Computed properties of LaIn2N3 (P-3m1)

This crystal was derived from YSc2N3 (P-3m1; itself made from ScN by substitution) by replacing Y by La, then replacing Sc by In.

PBEsol: plane-wave DFT, gave the structure
HSE06: hybrid DFT, at the PBEsol geometry
r2SCAN+rVV10+SOC: meta-GGA DFT, relaxed for itself

Computing times, on virtual CPUs of a shared Intel Xeon (Granite Rapids) server
Method | k-points | One run
PBEsol | 9×9×3 | 15 s on 1 CPU
r2SCAN+rVV10+SOC | 9×9×3 | 2.2 min on 1 CPU
HSE06 | 5×5×2 | 66 s on 1 CPU
One run is the wall time to compute the 6-atom cell from scratch, at fixed geometry with those k-points, plus any analysis of its bands, orbitals and charges, which differs between methods.

The HSE06 k-mesh misses a band edge, which was reached by a step of 0.27 eV along the PBEsol bands.

The crystal is trigonal (P-3m1). Its primitive cell in extended XYZ format, in Å:
6
Lattice="3.4776 0 0 -1.7388 3.0117 0 0 0 8.1629" pbc="T T T"
N 0 0 4.081
N 1.739 1.004 1.483
N 0 2.008 6.68
In 1.739 1.004 5.387
In 0 2.008 2.776
La 0 0 0

La has 6 N at 2.50 Å; In has 6 N at 2.39 Å.

Property | Method and value
Band gap (eV) | PBEsol gives 0.33, HSE06 gives 1.30, r2SCAN+rVV10+SOC gives 0.76
Formation energy (eV/atom) | PBEsol gives −0.323, r2SCAN+rVV10+SOC gives −0.490
Volume per atom (Å³) | PBEsol gives 14.25, r2SCAN+rVV10+SOC gives 14.32
Bulk modulus (GPa) | PBEsol gives 152, r2SCAN+rVV10+SOC gives 159
Harmonic-mean electron mass (m_e) | PBEsol gives 0.136, r2SCAN+rVV10+SOC gives 0.160
Shear modulus (GPa) | PBEsol gives 64, r2SCAN+rVV10+SOC gives 68

In PBEsol the gap is indirect; the valence edge is mainly N p.

At 0 K, PBEsol finds no imaginary vibration at the zone centre.